Relaxed structures: La2CoAlO6

In La2CoAlO6, one Co atom in 4 was replaced by Mg or Zn. All runs used one cell of 40 atoms, in which the atoms and the lattice relaxed.

Mg substituting for Co in La2CoAlO6 (R-3), 1 in 4, spin-polarized, relaxed in PBEsol (doubtful):
{"group": "R-3", "cell": {"a": 10.762, "c": 13.034}, "sites": [["Al", "3b", 0, 0, 0.5], ["Al", "9d", 0, 0.5, 0.5], ["Co", "9e", 0, 0.5, 0], ["La", "6c", 0, 0, 0.248], ["La", "18f", 0.0009, 0.4985, 0.7498], ["Mg", "3a", 0, 0, 0], ["O", "18f", 0.002, 0.7274, 0.7452], ["O", "18f", 0.0059, 0.776, 0.2468], ["O", "18f", 0.0642, 0.8891, 0.9128], ["O", "18f", 0.0654, 0.1667, 0.4168]]}

Mg substituting for Co in La2CoAlO6 (R-3), 1 in 4, spin-polarized, relaxed in r2SCAN+rVV10:
{"group": "R-3", "cell": {"a": 10.911, "c": 13.162}, "sites": [["Al", "3b", 0, 0, 0.5], ["Al", "9d", 0, 0.5, 0.5], ["Co", "9e", 0, 0.5, 0], ["La", "6c", 0, 0, 0.2494], ["La", "18f", 0.0038, 0.5004, 0.7496], ["Mg", "3a", 0, 0, 0], ["O", "18f", 0.0021, 0.2262, 0.7502], ["O", "18f", 0.0029, 0.7255, 0.7506], ["O", "18f", 0.0536, 0.1619, 0.418], ["O", "18f", 0.0633, 0.8887, 0.913]]}

Zn substituting for Co in La2CoAlO6 (R-3), 1 in 4, spin-polarized, relaxed in PBEsol (doubtful):
{"group": "R-3", "cell": {"a": 10.782, "c": 13.042}, "sites": [["Al", "3b", 0, 0, 0.5], ["Al", "9d", 0, 0.5, 0.5], ["Co", "9e", 0, 0.5, 0], ["La", "6c", 0, 0, 0.2472], ["La", "18f", 0.0002, 0.5018, 0.2504], ["O", "18f", 0.003, 0.7272, 0.744], ["O", "18f", 0.0069, 0.7774, 0.2458], ["O", "18f", 0.062, 0.8855, 0.9122], ["O", "18f", 0.066, 0.1667, 0.4168], ["Zn", "3a", 0, 0, 0]]}

Zn substituting for Co in La2CoAlO6 (R-3), 1 in 4, spin-polarized, relaxed in r2SCAN+rVV10:
{"group": "R-3", "cell": {"a": 10.931, "c": 13.168}, "sites": [["Al", "3b", 0, 0, 0.5], ["Al", "9d", 0, 0.5, 0.5], ["Co", "9e", 0, 0.5, 0], ["La", "6c", 0, 0, 0.2482], ["La", "18f", 0.0021, 0.4998, 0.7493], ["O", "18f", 0.0011, 0.2247, 0.752], ["O", "18f", 0.0041, 0.7255, 0.7486], ["O", "18f", 0.0553, 0.1621, 0.4181], ["O", "18f", 0.0603, 0.8841, 0.9124], ["Zn", "3a", 0, 0, 0]]}
